TmCrSb2Bi (Pbcm)

The starting structure is that of DyCrSb3 (Pbcm), with Dy replaced by Tm, and the Sb on one of its sites replaced by Bi.

Method
VASP relaxed the atoms and the lattice in PBE, with PBE PAW potentials (Cr_pv, Sb, Tm_3, Bi), a 520 eV cutoff, Gaussian smearing of 0.1 eV and 2×4×5 k-points along the computed cell's own vectors. The spins are collinear and spin–orbit coupling is left out, so no moment has an orbital part. An atom's moment is the part within a sphere round it, so the atoms' moments needn't add up to the cell's. In a test, such moments on V to Ni lay typically 0.2 to 0.4 μB from measured ordered moments. In a test, a search of spin orders like the one below ended with antiparallel spins for three in four known antiferromagnets, and with parallel ones for seven in eight ferromagnets.

Computing times, on virtual CPUs of a shared Intel Xeon server
Method | k-points | Work | Runs | Total CPU time
PBE (VASP) | 2×4×5 | 1 cell of 20 atoms, relaxed | 5 | 4.8 h
A total includes any relaxation, mostly from another method's geometry, and further runs for band edges, spin states, other properties or references, whose cells and meshes can differ.

The 4f electrons of Tm are frozen in the core, as in Tm³⁺, so no computed moment includes theirs. By Hund's rules the free ion has 7 μB, from spin and orbit together, and a crystal's field can lower that. The PBE formation energy is against the pure elements, each relaxed by the same method, and has no fitted corrections. In a test on known compounds, such values lay typically 0.05 eV per atom from measured enthalpies, and over 0.18 in one case of ten. It doesn't show whether the crystal is stable against other compounds.

Results
Property | Method and value
Net spin moment of the 20-atom cell, without the 4f electrons of Tm | PBE gives 9.63 μB
Formation energy | PBE gives −0.289 eV/atom
Volume | PBE gives 24.48 Å³ per atom

In PBE the state given has parallel spins, and no gap or one of under 0.1 eV. Its spins started with sizes of 3 μB on Cr. The crystal was first relaxed from a start with parallel spins, and two other patterns of signs were then tried at that geometry. The first state is the one given. The nearest other had antiparallel spins that cancel, and lay 79 meV per atom of Cr above it. An order that wasn't tried may lie lower. The relaxation kept the symmetry of the atoms and their starting spins. Any distortions of under 0.02 Å were then averaged out.

Structure
The crystal is orthorhombic (Pbcm). Its 20-atom cell in POSCAR format:
TmCrSb2Bi
1.0
12.6095 0 0
0 6.2937 0
0 0 6.1689
Cr Sb Tm Bi
4 8 4 4
Direct
0.0954 0.75 0
0.9046 0.25 0
0.9046 0.25 0.5
0.0954 0.75 0.5
0.4975 0.75 0
0.5025 0.25 0
0.5025 0.25 0.5
0.4975 0.75 0.5
0.9351 0.5976 0.25
0.0649 0.4024 0.75
0.0649 0.0976 0.25
0.9351 0.9024 0.75
0.687 0.5032 0.25
0.313 0.4968 0.75
0.313 0.0032 0.25
0.687 0.9968 0.75
0.7652 0.9962 0.25
0.2348 0.0038 0.75
0.2348 0.4962 0.25
0.7652 0.5038 0.75

Spin moments in μB, without the 4f electrons of Tm, in the same order of atoms:
PBE: 2.62 2.62 2.62 2.62 0.00 0.00 0.00 0.00 −0.12 −0.12 −0.12 −0.12 −0.06 −0.06 −0.06 −0.06 −0.12 −0.12 −0.12 −0.12